Relaxed structures: KCu4P3

In KCu4P3, every K atom was replaced by Na, Rb or Cs. Each began in the structure of KCu4P3, and the atoms and the lattice relaxed within its symmetry.

KCu4P3 (R-3m), relaxed in r2SCAN (our DFT code):
{"group": "R-3m", "cell": {"a": 3.837, "c": 32.531}, "sites": [["Cu", "6c", 0, 0, 0.1914], ["Cu", "6c", 0, 0, 0.4246], ["K", "3a", 0, 0, 0], ["P", "3b", 0, 0, 0.5], ["P", "6c", 0, 0, 0.2603]]}

KCu4P3 (R-3m), relaxed in PBEsol (our DFT code):
{"group": "R-3m", "cell": {"a": 3.808, "c": 32.246}, "sites": [["Cu", "6c", 0, 0, 0.1914], ["Cu", "6c", 0, 0, 0.4248], ["K", "3a", 0, 0, 0], ["P", "3b", 0, 0, 0.5], ["P", "6c", 0, 0, 0.2608]]}

KCu4P3 (R-3m), relaxed in optB86b-vdW (VASP):
{"group": "R-3m", "cell": {"a": 3.851, "c": 32.446}, "sites": [["Cu", "6c", 0, 0, 0.1917], ["Cu", "6c", 0, 0, 0.4241], ["K", "3a", 0, 0, 0], ["P", "3b", 0, 0, 0.5], ["P", "6c", 0, 0, 0.2614]]}

KCu4P3 (R-3m), relaxed in r2SCAN+D3(BJ)-ATM (our DFT code):
{"group": "R-3m", "cell": {"a": 3.816, "c": 32.352}, "sites": [["Cu", "6c", 0, 0, 0.1915], ["Cu", "6c", 0, 0, 0.4246], ["K", "3a", 0, 0, 0], ["P", "3b", 0, 0, 0.5], ["P", "6c", 0, 0, 0.2608]]}

KCu4P3 (R-3m), relaxed in SCAN+rVV10 (VASP):
{"group": "R-3m", "cell": {"a": 3.81, "c": 32.301}, "sites": [["Cu", "6c", 0, 0, 0.1912], ["Cu", "6c", 0, 0, 0.4248], ["K", "3a", 0, 0, 0], ["P", "3b", 0, 0, 0.5], ["P", "6c", 0, 0, 0.2604]]}

KCu4P3 (R-3m), relaxed in HSE03 (our DFT code):
{"group": "R-3m", "cell": {"a": 3.867, "c": 32.751}, "sites": [["Cu", "6c", 0, 0, 0.1905], ["Cu", "6c", 0, 0, 0.4229], ["K", "3a", 0, 0, 0], ["P", "3b", 0, 0, 0.5], ["P", "6c", 0, 0, 0.26]]}

KCu4P3 (R-3m), relaxed in HSE06 (our DFT code):
{"group": "R-3m", "cell": {"a": 3.865, "c": 32.724}, "sites": [["Cu", "6c", 0, 0, 0.1904], ["Cu", "6c", 0, 0, 0.4228], ["K", "3a", 0, 0, 0], ["P", "3b", 0, 0, 0.5], ["P", "6c", 0, 0, 0.2599]]}

KCu4P3 (R-3m), relaxed in LDA (SIESTA):
{"group": "R-3m", "cell": {"a": 3.776, "c": 31.864}, "sites": [["Cu", "6c", 0, 0, 0.1921], ["Cu", "6c", 0, 0, 0.4244], ["K", "3a", 0, 0, 0], ["P", "3b", 0, 0, 0.5], ["P", "6c", 0, 0, 0.2624]]}

NaCu4P3 (R-3m), relaxed in PBEsol (our DFT code):
{"group": "R-3m", "cell": {"a": 3.795, "c": 30.104}, "sites": [["Cu", "6c", 0, 0, 0.1933], ["Cu", "6c", 0, 0, 0.4192], ["Na", "3a", 0, 0, 0], ["P", "3b", 0, 0, 0.5], ["P", "6c", 0, 0, 0.2677]]}

NaCu4P3 (R-3m), relaxed in r2SCAN+D3(BJ)-ATM (our DFT code):
{"group": "R-3m", "cell": {"a": 3.799, "c": 30.032}, "sites": [["Cu", "6c", 0, 0, 0.1936], ["Cu", "6c", 0, 0, 0.4185], ["Na", "3a", 0, 0, 0], ["P", "3b", 0, 0, 0.5], ["P", "6c", 0, 0, 0.2683]]}

NaCu4P3 (R-3m), relaxed in HSE03 (our DFT code):
{"group": "R-3m", "cell": {"a": 3.846, "c": 30.5}, "sites": [["Cu", "6c", 0, 0, 0.1925], ["Cu", "6c", 0, 0, 0.4169], ["Na", "3a", 0, 0, 0], ["P", "3b", 0, 0, 0.5], ["P", "6c", 0, 0, 0.2672]]}

NaCu4P3 (R-3m), relaxed in HSE06 (our DFT code):
{"group": "R-3m", "cell": {"a": 3.844, "c": 30.472}, "sites": [["Cu", "6c", 0, 0, 0.1924], ["Cu", "6c", 0, 0, 0.4168], ["Na", "3a", 0, 0, 0], ["P", "3b", 0, 0, 0.5], ["P", "6c", 0, 0, 0.2672]]}

NaCu4P3 (R-3m), relaxed in LDA (SIESTA):
{"group": "R-3m", "cell": {"a": 3.767, "c": 29.611}, "sites": [["Cu", "6c", 0, 0, 0.1941], ["Cu", "6c", 0, 0, 0.4183], ["Na", "3a", 0, 0, 0], ["P", "3b", 0, 0, 0.5], ["P", "6c", 0, 0, 0.2697]]}

RbCu4P3 (R-3m), relaxed in PBEsol (our DFT code):
{"group": "R-3m", "cell": {"a": 3.811, "c": 33.207}, "sites": [["Cu", "6c", 0, 0, 0.1908], ["Cu", "6c", 0, 0, 0.427], ["P", "3b", 0, 0, 0.5], ["P", "6c", 0, 0, 0.2582], ["Rb", "3a", 0, 0, 0]]}

RbCu4P3 (R-3m), relaxed in r2SCAN+D3(BJ)-ATM (our DFT code):
{"group": "R-3m", "cell": {"a": 3.82, "c": 33.413}, "sites": [["Cu", "6c", 0, 0, 0.1907], ["Cu", "6c", 0, 0, 0.4271], ["P", "3b", 0, 0, 0.5], ["P", "6c", 0, 0, 0.2578], ["Rb", "3a", 0, 0, 0]]}

RbCu4P3 (R-3m), relaxed in HSE03 (our DFT code):
{"group": "R-3m", "cell": {"a": 3.872, "c": 33.717}, "sites": [["Cu", "6c", 0, 0, 0.1899], ["Cu", "6c", 0, 0, 0.4254], ["P", "3b", 0, 0, 0.5], ["P", "6c", 0, 0, 0.2573], ["Rb", "3a", 0, 0, 0]]}

RbCu4P3 (R-3m), relaxed in HSE06 (our DFT code):
{"group": "R-3m", "cell": {"a": 3.871, "c": 33.681}, "sites": [["Cu", "6c", 0, 0, 0.1897], ["Cu", "6c", 0, 0, 0.4252], ["P", "3b", 0, 0, 0.5], ["P", "6c", 0, 0, 0.2572], ["Rb", "3a", 0, 0, 0]]}

RbCu4P3 (R-3m), relaxed in LDA (SIESTA):
{"group": "R-3m", "cell": {"a": 3.777, "c": 32.915}, "sites": [["Cu", "6c", 0, 0, 0.1915], ["Cu", "6c", 0, 0, 0.427], ["P", "3b", 0, 0, 0.5], ["P", "6c", 0, 0, 0.2596], ["Rb", "3a", 0, 0, 0]]}

CsCu4P3 (R-3m), relaxed in PBEsol (our DFT code):
{"group": "R-3m", "cell": {"a": 3.808, "c": 34.298}, "sites": [["Cs", "3a", 0, 0, 0], ["Cu", "6c", 0, 0, 0.1903], ["Cu", "6c", 0, 0, 0.4295], ["P", "3b", 0, 0, 0.5], ["P", "6c", 0, 0, 0.2556]]}

CsCu4P3 (R-3m), relaxed in optB86b-vdW (VASP):
{"group": "R-3m", "cell": {"a": 3.854, "c": 34.604}, "sites": [["Cs", "3a", 0, 0, 0], ["Cu", "6c", 0, 0, 0.1904], ["Cu", "6c", 0, 0, 0.4289], ["P", "3b", 0, 0, 0.5], ["P", "6c", 0, 0, 0.2557]]}

CsCu4P3 (R-3m), relaxed in r2SCAN+D3(BJ)-ATM (our DFT code):
{"group": "R-3m", "cell": {"a": 3.823, "c": 34.602}, "sites": [["Cs", "3a", 0, 0, 0], ["Cu", "6c", 0, 0, 0.19], ["Cu", "6c", 0, 0, 0.4297], ["P", "3b", 0, 0, 0.5], ["P", "6c", 0, 0, 0.2548]]}

CsCu4P3 (R-3m), relaxed in SCAN+rVV10 (VASP):
{"group": "R-3m", "cell": {"a": 3.813, "c": 34.555}, "sites": [["Cs", "3a", 0, 0, 0], ["Cu", "6c", 0, 0, 0.1901], ["Cu", "6c", 0, 0, 0.43], ["P", "3b", 0, 0, 0.5], ["P", "6c", 0, 0, 0.2547]]}

CsCu4P3 (R-3m), relaxed in HSE03 (our DFT code):
{"group": "R-3m", "cell": {"a": 3.87, "c": 34.863}, "sites": [["Cs", "3a", 0, 0, 0], ["Cu", "6c", 0, 0, 0.1898], ["Cu", "6c", 0, 0, 0.4286], ["P", "3b", 0, 0, 0.5], ["P", "6c", 0, 0, 0.2549]]}

CsCu4P3 (R-3m), relaxed in HSE06 (our DFT code):
{"group": "R-3m", "cell": {"a": 3.868, "c": 34.829}, "sites": [["Cs", "3a", 0, 0, 0], ["Cu", "6c", 0, 0, 0.1897], ["Cu", "6c", 0, 0, 0.4286], ["P", "3b", 0, 0, 0.5], ["P", "6c", 0, 0, 0.2548]]}

CsCu4P3 (R-3m), relaxed in LDA (SIESTA):
{"group": "R-3m", "cell": {"a": 3.771, "c": 34.062}, "sites": [["Cs", "3a", 0, 0, 0], ["Cu", "6c", 0, 0, 0.1909], ["Cu", "6c", 0, 0, 0.4294], ["P", "3b", 0, 0, 0.5], ["P", "6c", 0, 0, 0.2569]]}
